Relaxed structures from a DFT study of Ge (Fd-3m) with Tl on 0.781% of the Ge sites (3.4×10²⁰ cm⁻³); periodic array of neutral dopants, at the undoped r2SCAN lattice

They can include metastable forms, forms that only their symmetry keeps from distorting, and reference structures, such as a clean host or a free molecule. Many lattices were held, and may come from another functional.

A doped cell (127 Ge and 1 Tl atoms), relaxed in r2SCAN on the undoped crystal's lattice:
128
Lattice="0 11.353 11.353 11.353 0 11.353 11.353 11.353 0" pbc="T T T"
Ge 0.729 0.694 0.729
Ge 3.545 3.545 0.707
Ge 6.389 6.389 0.707
Ge 9.24 9.205 0.729
Ge 3.548 0.709 3.548
Ge 0.707 3.545 3.545
Ge 3.548 6.386 3.548
Ge 9.225 6.386 3.548
Ge 6.389 9.227 3.545
Ge 12.064 9.223 3.546
Ge 9.224 12.063 3.543
Ge 6.389 3.545 3.551
Ge 4.968 4.966 4.968
Ge 7.804 7.804 4.965
Ge 10.643 10.644 4.964
Ge 13.483 13.483 4.965
Ge 6.367 0.694 6.367
Ge 3.551 3.545 6.389
Ge 9.24 3.567 6.367
Ge 0.707 6.389 6.389
Ge 6.389 6.383 6.389
Ge 12.064 6.384 6.385
Ge 3.545 9.227 6.389
Ge 9.226 9.222 6.384
Ge 14.903 9.223 6.385
Ge 6.384 12.064 6.384
Ge 12.064 12.061 6.384
Ge 9.223 14.903 6.384
Ge 7.807 4.959 7.807
Ge 4.965 7.804 7.804
Ge 10.643 7.802 7.805
Ge 7.804 10.642 7.804
Ge 13.484 10.644 7.805
Ge 10.645 13.483 7.804
Ge 16.328 13.479 7.807
Ge 13.483 16.322 7.804
Tl 9.224 0.71 9.224
Ge 6.367 3.567 9.24
Ge 12.082 3.567 9.208
Ge 3.548 6.386 9.225
Ge 9.224 6.382 9.224
Ge 14.901 6.386 9.224
Ge 0.729 9.205 9.24
Ge 6.384 9.222 9.226
Ge 12.064 9.222 9.223
Ge 17.72 9.205 9.208
Ge 3.543 12.063 9.224
Ge 9.224 12.063 9.224
Ge 14.905 12.063 9.224
Ge 6.384 14.903 9.223
Ge 12.064 14.903 9.226
Ge 9.224 17.743 9.224
Ge 10.641 4.959 10.641
Ge 7.805 7.802 10.643
Ge 13.483 7.804 10.645
Ge 4.964 10.644 10.643
Ge 10.645 10.642 10.645
Ge 16.328 10.646 10.641
Ge 7.804 13.483 10.645
Ge 13.484 13.482 10.643
Ge 10.643 16.323 10.643
Ge 16.306 16.334 10.64
Ge 13.495 19.144 10.64
Ge 19.087 13.553 10.714
Ge 9.208 3.567 12.082
Ge 6.385 6.384 12.064
Ge 12.06 6.383 12.06
Ge 3.546 9.223 12.064
Ge 9.223 9.222 12.064
Ge 14.903 9.227 12.06
Ge 6.384 12.061 12.064
Ge 12.064 12.064 12.064
Ge 17.72 12.078 12.082
Ge 9.226 14.903 12.064
Ge 14.903 14.902 12.064
Ge 12.064 17.741 12.064
Ge 13.48 4.966 13.48
Ge 10.645 7.804 13.483
Ge 16.321 7.806 13.48
Ge 7.805 10.644 13.484
Ge 13.483 10.642 13.483
Ge 19.16 10.646 13.473
Ge 4.965 13.483 13.483
Ge 10.643 13.482 13.484
Ge 16.306 13.478 13.495
Ge 21.994 13.479 13.473
Ge 7.804 16.322 13.483
Ge 13.481 16.319 13.481
Ge 19.161 16.334 13.495
Ge 10.64 19.144 13.495
Ge 16.321 19.159 13.481
Ge 13.495 22 13.495
Ge 9.224 6.386 14.901
Ge 6.385 9.223 14.903
Ge 12.06 9.227 14.903
Ge 9.224 12.063 14.905
Ge 14.901 12.063 14.901
Ge 12.064 14.902 14.903
Ge 17.738 14.902 14.899
Ge 14.901 17.739 14.901
Ge 13.48 7.806 16.321
Ge 10.641 10.646 16.328
Ge 16.318 10.642 16.318
Ge 7.807 13.479 16.328
Ge 13.495 13.478 16.306
Ge 19.158 13.482 16.317
Ge 10.64 16.334 16.306
Ge 16.321 16.319 16.321
Ge 21.998 16.322 16.318
Ge 19.161 19.144 16.306
Ge 13.481 19.159 16.321
Ge 16.306 22 16.306
Ge 9.208 9.205 17.72
Ge 12.082 12.078 17.72
Ge 14.899 14.902 17.738
Ge 17.738 17.741 17.738
Ge 10.714 13.553 19.087
Ge 19.087 21.925 19.087
Ge 13.473 10.646 19.16
Ge 16.317 13.482 19.158
Ge 13.495 16.334 19.161
Ge 19.158 16.323 19.158
Ge 16.306 19.144 19.161
Ge 21.994 19.166 19.16
Ge 13.473 13.479 21.994
Ge 16.318 16.322 21.998
Ge 19.16 19.166 21.994
Ge 22.067 21.925 22.067
